Relaxed structures: Mn5Fe4Pd

In Mn5Fe4Pd, every Pd atom was replaced by Ni or Rh. Each began in the structure of Mn5Fe4Pd, and the atoms and the lattice relaxed within its symmetry.

Mn5Fe4Pd (P4/mmm), spin-polarized, relaxed in PBEsol (VASP):
{"group": "P4/mmm", "cell": {"a": 2.81, "c": 14.41}, "sites": [["Fe", "2h", 0.5, 0.5, 0.0933], ["Fe", "2h", 0.5, 0.5, 0.2832], ["Mn", "1a", 0, 0, 0], ["Mn", "2g", 0, 0, 0.1896], ["Mn", "2g", 0, 0, 0.381], ["Pd", "1d", 0.5, 0.5, 0.5]]}

Mn5Fe4Pd (P4/mmm), spin-polarized, relaxed in WC (GPAW):
{"group": "P4/mmm", "cell": {"a": 2.822, "c": 14.486}, "sites": [["Fe", "2h", 0.5, 0.5, 0.0933], ["Fe", "2h", 0.5, 0.5, 0.2836], ["Mn", "1a", 0, 0, 0], ["Mn", "2g", 0, 0, 0.1898], ["Mn", "2g", 0, 0, 0.3811], ["Pd", "1d", 0.5, 0.5, 0.5]]}

Mn5Fe4Pd (P4/mmm), spin-polarized, relaxed in optPBE-vdW (VASP):
{"group": "P4/mmm", "cell": {"a": 2.865, "c": 14.606}, "sites": [["Fe", "2h", 0.5, 0.5, 0.0926], ["Fe", "2h", 0.5, 0.5, 0.2823], ["Mn", "1a", 0, 0, 0], ["Mn", "2g", 0, 0, 0.1893], ["Mn", "2g", 0, 0, 0.3804], ["Pd", "1d", 0.5, 0.5, 0.5]]}

Mn5Fe4Ni (P4/mmm), spin-polarized, relaxed in WC (GPAW):
{"group": "P4/mmm", "cell": {"a": 2.804, "c": 14.019}, "sites": [["Fe", "2h", 0.5, 0.5, 0.0974], ["Fe", "2h", 0.5, 0.5, 0.2958], ["Mn", "1a", 0, 0, 0], ["Mn", "2g", 0, 0, 0.1976], ["Mn", "2g", 0, 0, 0.3955], ["Ni", "1d", 0.5, 0.5, 0.5]]}

Mn5Fe4Ni (P4/mmm), spin-polarized, relaxed in optPBE-vdW (VASP):
{"group": "P4/mmm", "cell": {"a": 2.836, "c": 14.235}, "sites": [["Fe", "2h", 0.5, 0.5, 0.0964], ["Fe", "2h", 0.5, 0.5, 0.2938], ["Mn", "1a", 0, 0, 0], ["Mn", "2g", 0, 0, 0.1969], ["Mn", "2g", 0, 0, 0.3945], ["Ni", "1d", 0.5, 0.5, 0.5]]}

Mn5Fe4Rh (P4/mmm), spin-polarized, relaxed in WC (GPAW):
{"group": "P4/mmm", "cell": {"a": 2.824, "c": 14.22}, "sites": [["Fe", "2h", 0.5, 0.5, 0.0953], ["Fe", "2h", 0.5, 0.5, 0.2886], ["Mn", "1a", 0, 0, 0], ["Mn", "2g", 0, 0, 0.1927], ["Mn", "2g", 0, 0, 0.3862], ["Rh", "1d", 0.5, 0.5, 0.5]]}

Mn5Fe4Rh (P4/mmm), spin-polarized, relaxed in optPBE-vdW (VASP):
{"group": "P4/mmm", "cell": {"a": 2.859, "c": 14.353}, "sites": [["Fe", "2h", 0.5, 0.5, 0.0949], ["Fe", "2h", 0.5, 0.5, 0.2882], ["Mn", "1a", 0, 0, 0], ["Mn", "2g", 0, 0, 0.1927], ["Mn", "2g", 0, 0, 0.3861], ["Rh", "1d", 0.5, 0.5, 0.5]]}
